Crystal record: CaAg3Au2 (Imm2)

CaAg3Au2 was derived from CaAu5 (F-43m) by replacing 60% of the Au by Ag in an ordered pattern.

Our DFT code relaxed the cell in r2SCAN, with our DFT code's soft PAW datasets, plane waves to 500 eV, Gaussian smearing of 0.1 eV. A copy was also relaxed with the hybrid HSE06 (our DFT code), PBEsol (our DFT code) and the hybrid HISS+SOC (our DFT code).

Computing times, on virtual CPUs of a shared AMD EPYC server
Method | k-points | One run
r2SCAN (our DFT code) | 9×9×9 | 2.4 min on 1 CPU
r2SCAN (VASP) | 9×9×9 | not given
PBEsol (our DFT code) | 9×9×9 | 83 s on 1 CPU
TPSS (VASP) | 9×9×9 | not given
r2SCAN-L (VASP) | 9×9×9 | not given
HISS+SOC (our DFT code) | 7×7×7 | 4 min on 16 CPUs
HSE06 (our DFT code) | 7×7×7 | 74 s on 6 CPUs
One run is the wall time to compute the 6-atom cell from scratch, at fixed geometry with those k-points, plus any analysis of its bands, orbitals and charges, which differs between methods.

HSE06 tends to make a metal's bands too wide and its moments too large, so a GGA is often nearer to measurement. HISS+SOC tends to make a metal's bands too wide and its moments too large, so a GGA is often nearer to measurement. HISS is a doubly range-separated hybrid on PBE, with exact exchange only at middle range. The density of states is a broadened average over interpolated bands, and can be 20% or more from the value at the Fermi level itself.

data_CaAg3Au2
_symmetry_space_group_name_H-M 'Imm2'
_symmetry_Int_Tables_number 44
_cell_length_a 5.501
_cell_length_b 5.519
_cell_length_c 7.837
_cell_angle_alpha 90
_cell_angle_beta 90
_cell_angle_gamma 90
loop_
_atom_site_label
_atom_site_fract_x
_atom_site_fract_y
_atom_site_fract_z
Ca1 0 0 0.0045
Ag1 0.5 0 0.2517
Au1 0 0.249 0.3734
Ag2 0.2485 0 0.6236

Property | r2SCAN | HSE06 | PBEsol | HISS+SOC
Formation energy (eV/atom) | −0.324 | −0.303 | −0.302 | n/a
Volume per atom (Å³) | 19.82 | 20.25 | 19.20 | 20.11
Bulk modulus (GPa) | n/a | n/a | 101 | n/a
Density of states within 0.4 eV of E_F (states/eV per atom) | 0.36 | 0.31 | 0.37 | 0.29
Shear modulus (GPa) | n/a | n/a | 34 | n/a
Debye temperature from elasticity (K) | n/a | n/a | 220 | n/a

It has no band gap in r2SCAN. It has none in HISS+SOC or HSE06 either.

At 0 K, r2SCAN finds no imaginary vibration at the zone centre. Its r2SCAN energy of mixing from CaAu5 and CaAg5 in the F-43m structure is −54 meV/atom.